Relaxed structures: MgSnSi2O6

Sheets with different numbers of (0001) layers were taken from layered MgSnSi2O6, stacked as in the bulk. Indices refer to the conventional cell of the ordered crystal (R3). Each sheet stands free in vacuum, and its atoms and in-plane lattice relaxed.

MgSnSi2O6 (R3), relaxed in rev-vdW-DF2 (VASP):
{"group": "R3", "cell": {"a": 4.777, "c": 19.972}, "sites": [["Mg", "3a", 0, 0, 0.5813], ["O", "9b", 0.0001, 0.6296, 0.4532], ["O", "9b", 0.0002, 0.3814, 0.5524], ["Si", "3a", 0, 0, 0.1708], ["Si", "3a", 0, 0, 0.8375], ["Sn", "3a", 0, 0, 0.3937]]}

MgSnSi2O6 (R3), relaxed in r2SCAN+D3(BJ) (VASP):
{"group": "R3", "cell": {"a": 4.725, "c": 19.776}, "sites": [["Mg", "3a", 0, 0, 0.5838], ["O", "9b", 0.0001, 0.6305, 0.4528], ["O", "9b", 0.0003, 0.3796, 0.552], ["Si", "3a", 0, 0, 0.1707], ["Si", "3a", 0, 0, 0.8374], ["Sn", "3a", 0, 0, 0.3936]]}

A sheet of MgSnSi2O6 (R3), 1 layer, relaxed in HSE06+D3 (VASP):
10
Lattice="4.7444 0 0 -2.3722 4.1088 0 0 0 16.7114" pbc="T T F"
Sn 0 2.739 6.47
O 3.234 0.123 7.718
O 0.862 1.247 7.718
O 3.021 2.739 7.718
Si 0 0 8.705
Si 2.372 1.37 8.705
O 1.451 0.226 9.673
O 3.823 1.144 9.673
O 1.842 2.739 9.673
Mg 0 2.739 10.053

A sheet of MgSnSi2O6 (R3), 1 layer, relaxed in rev-vdW-DF2 (VASP):
10
Lattice="4.7933 0 0 -2.3967 4.1511 0 0 0 16.7114" pbc="T T F"
Sn 0 2.767 6.455
O 3.272 0.133 7.706
O 0.876 1.251 7.706
O 3.042 2.767 7.706
Si 0 0 8.705
Si 2.397 1.384 8.705
O 1.469 0.224 9.682
O 3.865 1.16 9.682
O 1.856 2.767 9.682
Mg 0 2.767 10.075

A sheet of MgSnSi2O6 (R3), 1 layer, relaxed in r2SCAN+D3(BJ) (VASP):
10
Lattice="4.7507 0 0 -2.3753 4.1142 0 0 0 16.7114" pbc="T T F"
Sn 0 2.743 6.464
O 3.239 0.124 7.715
O 0.863 1.247 7.715
O 3.024 2.743 7.715
Si 0 0 8.705
Si 2.375 1.371 8.705
O 1.455 0.223 9.674
O 3.83 1.148 9.674
O 1.841 2.743 9.674
Mg 0 2.743 10.062

A sheet of MgSnSi2O6 (R3), 2 layers, relaxed in HSE06+D3 (VASP):
20
Lattice="4.7434 0 0 -2.3717 4.1079 0 0 0 23.3441" pbc="T T F"
Sn 0 2.739 6.357
O 3.234 0.124 7.603
O 0.862 1.245 7.603
O 3.019 2.739 7.603
Si 0 0 8.591
Si 2.372 1.369 8.59
O 1.452 0.225 9.558
O 3.823 1.145 9.558
O 1.84 2.738 9.558
Mg 0 2.739 9.949
Sn 0 0 13.217
O 0.863 1.496 14.463
O -1.508 2.613 14.463
O 0.645 4.107 14.463
Si 2.372 1.369 15.45
Si 0 2.739 15.451
O 1.841 0 16.419
O -0.92 1.594 16.419
O 1.452 2.514 16.419
Mg 0 0 16.802

A sheet of MgSnSi2O6 (R3), 2 layers, relaxed in rev-vdW-DF2 (VASP):
20
Lattice="4.7944 0 0 -2.3972 4.1521 0 0 0 23.3441" pbc="T T F"
Sn 0 2.768 6.478
O 3.275 0.136 7.725
O 0.877 1.248 7.725
O 3.039 2.768 7.725
Si 0 0 8.722
Si 2.397 1.384 8.723
O 1.471 0.221 9.702
O 3.867 1.164 9.702
O 1.853 2.767 9.702
Mg 0 2.768 10.124
Sn 0 0 13.064
O 0.878 1.523 14.315
O -1.518 2.63 14.315
O 0.639 4.151 14.315
Si 2.397 1.384 15.314
Si 0 2.768 15.316
O 1.855 0 16.293
O -0.928 1.606 16.293
O 1.47 2.546 16.293
Mg 0 0 16.69

A sheet of MgSnSi2O6 (R3), 2 layers, relaxed in r2SCAN+D3(BJ) (VASP):
20
Lattice="4.7496 0 0 -2.3748 4.1132 0 0 0 23.3441" pbc="T T F"
Sn 0 2.742 6.486
O 3.24 0.127 7.732
O 0.865 1.244 7.732
O 3.019 2.743 7.732
Si 0 0 8.72
Si 2.375 1.371 8.72
O 1.458 0.219 9.69
O 3.831 1.153 9.69
O 1.836 2.741 9.69
Mg 0 2.742 10.114
Sn 0 0 13.077
O 0.865 1.5 14.327
O -1.508 2.614 14.327
O 0.643 4.112 14.327
Si 2.375 1.371 15.316
Si 0 2.742 15.318
O 1.84 0 16.287
O -0.92 1.593 16.287
O 1.455 2.52 16.287
Mg 0 0 16.679

A sheet of MgSnSi2O6 (R3), 3 layers, relaxed in HSE06+D3 (VASP):
30
Lattice="4.7441 0 0 -2.3721 4.1085 0 0 0 29.9769" pbc="T T F"
Sn 0 2.739 6.297
O 3.235 0.124 7.543
O 0.862 1.245 7.543
O 3.019 2.739 7.543
Si 0 0 8.53
Si 2.372 1.37 8.529
O 1.453 0.224 9.497
O 3.824 1.146 9.497
O 1.84 2.738 9.497
Mg 0 2.739 9.89
Sn 0 0 13.101
O 3.015 0 14.344
O 0.864 1.497 14.344
O -1.507 2.611 14.344
Si 2.372 1.37 15.331
Si 0 2.739 15.331
O -0.919 1.593 16.299
O 1.452 2.516 16.299
O -0.533 4.108 16.299
Mg 0 0 16.695
Sn 2.372 1.37 19.915
O 0.645 1.369 21.161
O -1.509 2.866 21.161
O 0.864 3.983 21.161
Si 0 0 22.149
Si 0 2.739 22.148
O -0.531 1.37 23.117
O 1.452 2.964 23.117
O -0.92 3.884 23.117
Mg 2.372 1.37 23.501

A sheet of MgSnSi2O6 (R3), 3 layers, relaxed in rev-vdW-DF2 (VASP):
30
Lattice="4.7949 0 0 -2.3975 4.1525 0 0 0 29.9769" pbc="T T F"
Sn 0 2.768 6.511
O 3.276 0.136 7.758
O 0.877 1.248 7.758
O 3.039 2.769 7.758
Si 0 0 8.755
Si 2.397 1.384 8.756
O 1.472 0.221 9.734
O 3.868 1.164 9.734
O 1.853 2.768 9.734
Mg 0 2.768 10.157
Sn 0 0 13.102
O 0.88 1.526 14.349
O -1.516 2.627 14.349
O 0.636 4.152 14.349
Si 2.397 1.384 15.346
Si 0 2.768 15.349
O -0.925 1.603 16.327
O 1.472 2.55 16.327
O -0.547 4.152 16.327
Mg 0 0 16.757
Sn 2.397 1.384 19.65
O 0.639 1.383 20.9
O -1.519 2.908 20.9
O 0.88 4.014 20.9
Si 0 0 21.901
Si 0 2.768 21.899
O -0.543 1.384 22.878
O 1.47 2.99 22.878
O -0.927 3.93 22.878
Mg 2.397 1.384 23.276

A sheet of MgSnSi2O6 (R3), 3 layers, relaxed in r2SCAN+D3(BJ) (VASP):
30
Lattice="4.7493 0 0 -2.3746 4.113 0 0 0 29.9769" pbc="T T F"
Sn 0 2.742 6.515
O 3.24 0.127 7.762
O 0.865 1.244 7.762
O 3.019 2.742 7.762
Si 0 0 8.75
Si 2.375 1.371 8.75
O 1.457 0.219 9.72
O 3.83 1.152 9.72
O 1.836 2.741 9.72
Mg 0 2.742 10.144
Sn 0 0 13.111
O 3.014 0 14.356
O 0.867 1.503 14.356
O -1.506 2.61 14.356
Si 2.375 1.371 15.344
Si 0 2.742 15.346
O -0.916 1.589 16.316
O 1.457 2.525 16.316
O -0.54 4.112 16.316
Mg 0 0 16.745
Sn 2.375 1.371 19.667
O 0.643 1.37 20.916
O -1.509 2.871 20.916
O 0.867 3.985 20.916
Si 0 0 21.907
Si 0 2.742 21.905
O -0.535 1.371 22.877
O 1.455 2.964 22.877
O -0.919 3.891 22.877
Mg 2.375 1.371 23.27
